Orthorhombic NbNi2 from first principles

NbNi2 was built from NbPd2 (Immm) by replacing Pd by Ni.

r2SCAN: meta-GGA DFT (our DFT code), gave the structure
PBEsol: plane-wave DFT (our DFT code), relaxed for itself
RPA@r2SCAN: random-phase approximation (VASP), at the r2SCAN geometry

Computing times, on virtual CPUs of a shared AMD EPYC server
Method | k-points | One run
r2SCAN (our DFT code) | 13×13×13 | 33 s on 1 CPU
r2SCAN (VASP) | 13×13×13 | not given
PBEsol (our DFT code) | 13×13×13 | 33 s on 1 CPU
r2SCAN+rVV10 (our DFT code) | 13×13×13 | 26 s on 1 CPU
TM (VASP) | 13×13×13 | not given
RPA@r2SCAN (VASP) | n/a | not given
One run is the wall time to compute the 3-atom cell from scratch, at fixed geometry with those k-points, plus any analysis of its bands, orbitals and charges, which differs between methods. The RPA's time for a cell covers about twenty starts of its program, on the primitive cell and several k-meshes, which count as one run.

The properties listed below are for a state with no moment on Ni. The RPA's numerical error is about 5 meV per atom in a crystal with a clear gap and 15 in one without, or at times three times that, so it doesn't resolve smaller differences. Its formation energies count from magnetic elements whose own energies can be 0.1 to 0.2 eV per atom off. The Fermi velocity is from interpolated bands, which at times puts it 10 to 20% too low. The density of states is a broadened average over interpolated bands, and can be 20% or more from the value at the Fermi level itself.

The crystal is orthorhombic (Immm). Its primitive cell in extended XYZ format, in Å:
3
Lattice="-2.8045 0 0 0 3.4882 0 1.4022 -1.7441 -3.9388" pbc="T T T"
Nb 0 0 0
Ni -1.402 1.744 -1.347
Ni 0 0 -2.592

Property | r2SCAN | PBEsol | RPA@r2SCAN
Formation energy (eV/atom) | −0.216 | −0.261 | −0.228
Volume per atom (Å³) | 12.84 | 12.64 | n/a
Bulk modulus (GPa) | n/a | 218 | n/a
Density of states at E_F (states/eV per atom) | 0.69 | 0.73 | n/a
Shear modulus (GPa) | n/a | 68 | n/a
Debye temperature from elasticity (K) | n/a | 390 | n/a
Highest phonon at Γ (cm⁻¹) | 239 | 243 | n/a
Mean Fermi velocity (10⁵ m/s) | 3.8 | 3.9 | n/a

It has no band gap in r2SCAN, and the states at the Fermi level are mainly Ni d and Nb d. The hybrid HSE06 in our DFT code has no result, as it relaxes the crystal to another structure. The hybrid HSE03 in our DFT code has no result, as it relaxes the crystal to another structure.

At 0 K, r2SCAN finds no imaginary vibration at the zone centre.